Relaxed structures: ZrSiO4

In ZrSiO4, one Zr atom in 6 was replaced by Rh or Ce. All runs used one cell of 36 atoms, in which the atoms and the lattice relaxed.

Rh substituting for Zr in ZrSiO4 (I41/amd), 1 in 6, spin-polarized, relaxed in r2SCAN:
{"group": "I-4m2", "cell": {"a": 6.598, "c": 18.018}, "sites": [["O", "8i", 0, 0.183, 0.729], ["O", "8i", 0, 0.1838, 0.3924], ["O", "8i", 0, 0.1847, 0.0594], ["O", "8i", 0, 0.3138, 0.8588], ["O", "8i", 0, 0.3154, 0.5233], ["O", "8i", 0, 0.3164, 0.1901], ["Rh", "2d", 0, 0.5, 0.75], ["Si", "2a", 0, 0, 0], ["Si", "2c", 0, 0.5, 0.25], ["Si", "4e", 0, 0, 0.3327], ["Si", "4f", 0, 0.5, 0.5828], ["Zr", "2b", 0, 0, 0.5], ["Zr", "4e", 0, 0, 0.1663], ["Zr", "4f", 0, 0.5, 0.084]]}

Rh substituting for Zr in ZrSiO4 (I41/amd), 1 in 6, spin-polarized, relaxed in PBEsol:
{"group": "I-4m2", "cell": {"a": 6.59, "c": 17.986}, "sites": [["O", "8i", 0, 0.1836, 0.7298], ["O", "8i", 0, 0.184, 0.393], ["O", "8i", 0, 0.1851, 0.06], ["O", "8i", 0, 0.3131, 0.8584], ["O", "8i", 0, 0.3151, 0.5226], ["O", "8i", 0, 0.3161, 0.1894], ["Rh", "2d", 0, 0.5, 0.75], ["Si", "2a", 0, 0, 0], ["Si", "2c", 0, 0.5, 0.25], ["Si", "4e", 0, 0, 0.3325], ["Si", "4f", 0, 0.5, 0.5827], ["Zr", "2b", 0, 0, 0.5], ["Zr", "4e", 0, 0, 0.1662], ["Zr", "4f", 0, 0.5, 0.0841]]}

Ce substituting for Zr in ZrSiO4 (I41/amd), 1 in 6, relaxed in r2SCAN:
{"group": "I-4m2", "cell": {"a": 6.687, "c": 18.076}, "sites": [["Ce", "2b", 0, 0, 0.5], ["O", "8i", 0, 0.1829, 0.9401], ["O", "8i", 0, 0.1841, 0.2714], ["O", "8i", 0, 0.1888, 0.6134], ["O", "8i", 0, 0.3159, 0.8092], ["O", "8i", 0, 0.3172, 0.1431], ["O", "8i", 0, 0.3239, 0.4774], ["Si", "2a", 0, 0, 0], ["Si", "2d", 0, 0.5, 0.75], ["Si", "4e", 0, 0, 0.33], ["Si", "4f", 0, 0.5, 0.084], ["Zr", "2c", 0, 0.5, 0.25], ["Zr", "4e", 0, 0, 0.166], ["Zr", "4f", 0, 0.5, 0.5853]]}

Ce substituting for Zr in ZrSiO4 (I41/amd), 1 in 6, relaxed in PBEsol:
{"group": "I-4m2", "cell": {"a": 6.678, "c": 18.037}, "sites": [["Ce", "2d", 0, 0.5, 0.75], ["O", "8i", 0, 0.1765, 0.7281], ["O", "8i", 0, 0.1831, 0.3937], ["O", "8i", 0, 0.1846, 0.0598], ["O", "8i", 0, 0.3106, 0.8629], ["O", "8i", 0, 0.3155, 0.5208], ["O", "8i", 0, 0.3167, 0.1894], ["Si", "2a", 0, 0, 0], ["Si", "2c", 0, 0.5, 0.25], ["Si", "4e", 0, 0, 0.334], ["Si", "4f", 0, 0.5, 0.58], ["Zr", "2b", 0, 0, 0.5], ["Zr", "4e", 0, 0, 0.1647], ["Zr", "4f", 0, 0.5, 0.084]]}
